Monoclinic C8H7AsO2 from first principles

This crystal was modelled from C8H7NO2 (P21) by replacing N by As.

Our DFT code relaxed the cell in r2SCAN+D3(BJ), with our DFT code's soft PAW datasets, plane waves to 500 eV, Gaussian smearing of 0.02 eV. That geometry also served for the hybrid HSE06+D3(BJ) (our DFT code).

Computing times, on virtual CPUs of a shared AMD EPYC server
Method | k-points | One run
r2SCAN+D3(BJ) (our DFT code) | 5×3×2 | 1.8 min on 1 CPU
r2SCAN+D3(BJ) (VASP) | 5×3×2 | not given
r2SCAN-L (VASP) | 5×3×2 | not given
r2SCAN (our DFT code) | 5×3×2 | 77 s on 2 CPUs
HSE06+D3(BJ) (our DFT code) | 4×3×2 | 59 s on 4 CPUs
PBE0+SOC (our DFT code) | 3×2×1 | 2.4 min on 4 CPUs
HSE06+BSE (VASP) | 6×4×2 | not given
One run is the wall time to compute the 36-atom cell from scratch, at fixed geometry with those k-points, plus any analysis of its bands, orbitals and charges, which differs between methods. Semilocal runs correct the energies, forces and stresses of HSE06+D3(BJ) (our DFT code) for a coarse k-mesh, and a single run's time leaves them out. The time of a method with +BSE in its name includes its semilocal bands and screening, but not the run whose gap it borrows.

An atom moved by 1.1 Å as the cell relaxed, so its bonds may not be those that it was built with. The formation energy's elemental references include diamond-cubic C. The HSE06+D3(BJ) k-mesh is coarse, which can put its gap about 0.05 eV off.

data_C8H7AsO2
_symmetry_space_group_name_H-M 'P21'
_symmetry_Int_Tables_number 4
_cell_length_a 4.241
_cell_length_b 7.439
_cell_length_c 12.843
_cell_angle_alpha 90
_cell_angle_beta 98.56
_cell_angle_gamma 90
loop_
_atom_site_label
_atom_site_fract_x
_atom_site_fract_y
_atom_site_fract_z
H1 0.1307 0.8995 0.44
H2 0.1008 0.0764 0.9983
H3 0.5274 0.4073 0.2313
H4 0.341 0.6061 0.3643
H5 0.637 0.0666 0.199
H6 0.192 0.3637 0.9341
H7 0.1599 0.1952 0.2439
C1 0.1865 0.0058 0.9319
C2 0.3182 0.1236 0.858
C3 0.4538 0.0517 0.7745
C4 0.4466 0.6632 0.3
C5 0.5146 0.3495 0.707
C6 0.3892 0.4225 0.7925
C7 0.2937 0.3097 0.8681
C8 0.1441 0.1859 0.3293
As1 0.4145 0.0001 0.4106
O1 0.8367 0.3428 0.0775
O2 0.0206 0.7871 0.6293

Property | Method and value
Band gap (eV) | r2SCAN+D3(BJ) gives 2.70, HSE06+D3(BJ) gives 3.54
Formation energy (eV/atom) | r2SCAN+D3(BJ) gives −0.128
Volume per atom (Å³) | r2SCAN+D3(BJ) gives 11.13

In r2SCAN+D3(BJ) the gap is indirect; the valence edge is mainly O p, As p and C p; the conduction edge is mainly C p and O p. The machine-learned potential SevenNet-0+D3(BJ) has no result, as it relaxes the crystal to another structure. Excitons were added by the Bethe-Salpeter equation (HSE06+BSE, in VASP), on r2SCAN bands moved rigidly to the gap of HSE06+D3(BJ). In tests, such excitons' binding energies lay 10 to 90% above those of published calculations. The ions are held still. In a polar crystal their screening weakens the real binding, at times severalfold if it is well under 1 eV. HSE06's gap is often 1 to 3 eV too narrow in a wide-gap crystal, and about 1 eV in a thin film, which puts the excitons too low by as much, and an index up to 15% too high. In HSE06+BSE, the lowest direct exciton's binding energy is 2.58 eV and the lowest bright exciton's energy is 2.52 eV. The binding energy counts from the smallest direct gap, and that exciton is dark or weak.

At 0 K, rVV10 in our DFT code finds no imaginary vibration at the zone centre.